Relaxed structures: TaWMo14

In TaWMo14, one Mo atom in 28 (site 3 of 5) was replaced by Nb or Hf. All runs used one cell of 32 atoms, in which the atoms and the lattice relaxed.

TaWMo14 (P4/mmm), relaxed in r2SCAN:
{"group": "P4/mmm", "cell": {"a": 6.32, "c": 6.32}, "sites": [["Mo", "1b", 0, 0, 0.5], ["Mo", "1d", 0.5, 0.5, 0.5], ["Mo", "2e", 0, 0.5, 0.5], ["Mo", "2f", 0, 0.5, 0], ["Mo", "8r", 0.2512, 0.2512, 0.2516], ["Ta", "1a", 0, 0, 0], ["W", "1c", 0.5, 0.5, 0]]}

TaWMo14 (P4/mmm), relaxed in PBEsol:
{"group": "P4/mmm", "cell": {"a": 6.279, "c": 6.279}, "sites": [["Mo", "1b", 0, 0, 0.5], ["Mo", "1d", 0.5, 0.5, 0.5], ["Mo", "2e", 0, 0.5, 0.5], ["Mo", "2f", 0, 0.5, 0], ["Mo", "8r", 0.2511, 0.2511, 0.2516], ["Ta", "1a", 0, 0, 0], ["W", "1c", 0.5, 0.5, 0]]}

TaWMo14 (P4/mmm), relaxed in HSE06:
{"group": "P4/mmm", "cell": {"a": 6.292, "c": 6.293}, "sites": [["Mo", "1b", 0, 0, 0.5], ["Mo", "1d", 0.5, 0.5, 0.5], ["Mo", "2e", 0, 0.5, 0.5], ["Mo", "2f", 0, 0.5, 0], ["Mo", "8r", 0.2514, 0.2514, 0.2521], ["Ta", "1a", 0, 0, 0], ["W", "1c", 0.5, 0.5, 0]]}

TaWMo14 (P4/mmm), relaxed in HISS:
{"group": "P4/mmm", "cell": {"a": 6.281, "c": 6.283}, "sites": [["Mo", "1b", 0, 0, 0.5], ["Mo", "1d", 0.5, 0.5, 0.5], ["Mo", "2e", 0, 0.5, 0.5], ["Mo", "2f", 0, 0.5, 0], ["Mo", "8r", 0.2515, 0.2515, 0.2524], ["Ta", "1a", 0, 0, 0], ["W", "1c", 0.5, 0.5, 0]]}

Nb substituting for Mo (site 3 of 5) in TaWMo14 (P4/mmm), 1 in 28, relaxed in r2SCAN:
{"group": "Fmmm", "cell": {"a": 12.654, "b": 12.655, "c": 12.659}, "sites": [["Mo", "4b", 0, 0, 0.5], ["Mo", "8d", 0.25, 0, 0.25], ["Mo", "8f", 0.25, 0.25, 0.25], ["Mo", "8g", 0.2494, 0, 0.5], ["Mo", "8h", 0, 0.2494, 0.5], ["Mo", "8i", 0, 0, 0.2506], ["Mo", "32p", 0.1241, 0.1239, 0.3747], ["Mo", "32p", 0.1253, 0.1251, 0.1266], ["Nb", "4a", 0, 0, 0], ["Ta", "8e", 0.25, 0.25, 0], ["W", "8c", 0, 0.25, 0.25]]}

Nb substituting for Mo (site 3 of 5) in TaWMo14 (P4/mmm), 1 in 28, relaxed in PBEsol:
{"group": "Fmmm", "cell": {"a": 12.571, "b": 12.572, "c": 12.575}, "sites": [["Mo", "4b", 0, 0, 0.5], ["Mo", "8d", 0.25, 0, 0.25], ["Mo", "8f", 0.25, 0.25, 0.25], ["Mo", "8g", 0.2494, 0, 0.5], ["Mo", "8h", 0, 0.2493, 0.5], ["Mo", "8i", 0, 0, 0.2506], ["Mo", "32p", 0.1242, 0.1239, 0.3748], ["Mo", "32p", 0.1253, 0.125, 0.1264], ["Nb", "4a", 0, 0, 0], ["Ta", "8e", 0.25, 0.25, 0], ["W", "8c", 0, 0.25, 0.25]]}

Nb substituting for Mo (site 3 of 5) in TaWMo14 (P4/mmm), 1 in 28, relaxed in HSE06:
{"group": "Fmmm", "cell": {"a": 12.597, "b": 12.599, "c": 12.603}, "sites": [["Mo", "4b", 0, 0, 0.5], ["Mo", "8d", 0.25, 0, 0.25], ["Mo", "8f", 0.25, 0.25, 0.25], ["Mo", "8g", 0.2493, 0, 0.5], ["Mo", "8h", 0, 0.2493, 0.5], ["Mo", "8i", 0, 0, 0.2507], ["Mo", "32p", 0.124, 0.1236, 0.3747], ["Mo", "32p", 0.1254, 0.1249, 0.1268], ["Nb", "4a", 0, 0, 0], ["Ta", "8e", 0.25, 0.25, 0], ["W", "8c", 0, 0.25, 0.25]]}

Nb substituting for Mo (site 3 of 5) in TaWMo14 (P4/mmm), 1 in 28, relaxed in HISS:
{"group": "Fmmm", "cell": {"a": 12.577, "b": 12.58, "c": 12.585}, "sites": [["Mo", "4b", 0, 0, 0.5], ["Mo", "8d", 0.25, 0, 0.25], ["Mo", "8f", 0.25, 0.25, 0.25], ["Mo", "8g", 0.2494, 0, 0.5], ["Mo", "8h", 0, 0.2494, 0.5], ["Mo", "8i", 0, 0, 0.2507], ["Mo", "32p", 0.1239, 0.1235, 0.3747], ["Mo", "32p", 0.1254, 0.125, 0.127], ["Nb", "4a", 0, 0, 0], ["Ta", "8e", 0.25, 0.25, 0], ["W", "8c", 0, 0.25, 0.25]]}

Hf substituting for Mo (site 3 of 5) in TaWMo14 (P4/mmm), 1 in 28, relaxed in r2SCAN:
{"group": "Fmmm", "cell": {"a": 12.668, "b": 12.668, "c": 12.682}, "sites": [["Hf", "4a", 0, 0, 0], ["Mo", "4b", 0, 0, 0.5], ["Mo", "8c", 0, 0.25, 0.25], ["Mo", "8f", 0.25, 0.25, 0.25], ["Mo", "8g", 0.2493, 0, 0.5], ["Mo", "8h", 0, 0.2492, 0.5], ["Mo", "8i", 0, 0, 0.2509], ["Mo", "32p", 0.1236, 0.1237, 0.3752], ["Mo", "32p", 0.1264, 0.1267, 0.1281], ["Ta", "8e", 0.25, 0.25, 0], ["W", "8d", 0.25, 0, 0.25]]}

Hf substituting for Mo (site 3 of 5) in TaWMo14 (P4/mmm), 1 in 28, relaxed in PBEsol:
{"group": "Fmmm", "cell": {"a": 12.585, "b": 12.585, "c": 12.598}, "sites": [["Hf", "4a", 0, 0, 0], ["Mo", "4b", 0, 0, 0.5], ["Mo", "8c", 0, 0.25, 0.25], ["Mo", "8f", 0.25, 0.25, 0.25], ["Mo", "8g", 0.2492, 0, 0.5], ["Mo", "8h", 0, 0.2492, 0.5], ["Mo", "8i", 0, 0, 0.251], ["Mo", "32p", 0.1236, 0.1238, 0.3752], ["Mo", "32p", 0.1263, 0.1266, 0.1279], ["Ta", "8e", 0.25, 0.25, 0], ["W", "8d", 0.25, 0, 0.25]]}

Hf substituting for Mo (site 3 of 5) in TaWMo14 (P4/mmm), 1 in 28, relaxed in HSE06:
{"group": "Fmmm", "cell": {"a": 12.613, "b": 12.615, "c": 12.627}, "sites": [["Hf", "4a", 0, 0, 0], ["Mo", "4b", 0, 0, 0.5], ["Mo", "8c", 0, 0.25, 0.25], ["Mo", "8f", 0.25, 0.25, 0.25], ["Mo", "8g", 0.2491, 0, 0.5], ["Mo", "8h", 0, 0.249, 0.5], ["Mo", "8i", 0, 0, 0.2511], ["Mo", "32p", 0.1233, 0.1236, 0.3752], ["Mo", "32p", 0.1265, 0.1269, 0.1285], ["Ta", "8e", 0.25, 0.25, 0], ["W", "8d", 0.25, 0, 0.25]]}

Hf substituting for Mo (site 3 of 5) in TaWMo14 (P4/mmm), 1 in 28, relaxed in HISS:
{"group": "Fmmm", "cell": {"a": 12.593, "b": 12.595, "c": 12.61}, "sites": [["Hf", "4a", 0, 0, 0], ["Mo", "4b", 0, 0, 0.5], ["Mo", "8c", 0, 0.25, 0.25], ["Mo", "8f", 0.25, 0.25, 0.25], ["Mo", "8g", 0.2492, 0, 0.5], ["Mo", "8h", 0, 0.2491, 0.5], ["Mo", "8i", 0, 0, 0.2511], ["Mo", "32p", 0.1232, 0.1235, 0.3752], ["Mo", "32p", 0.1265, 0.127, 0.1287], ["Ta", "8e", 0.25, 0.25, 0], ["W", "8d", 0.25, 0, 0.25]]}
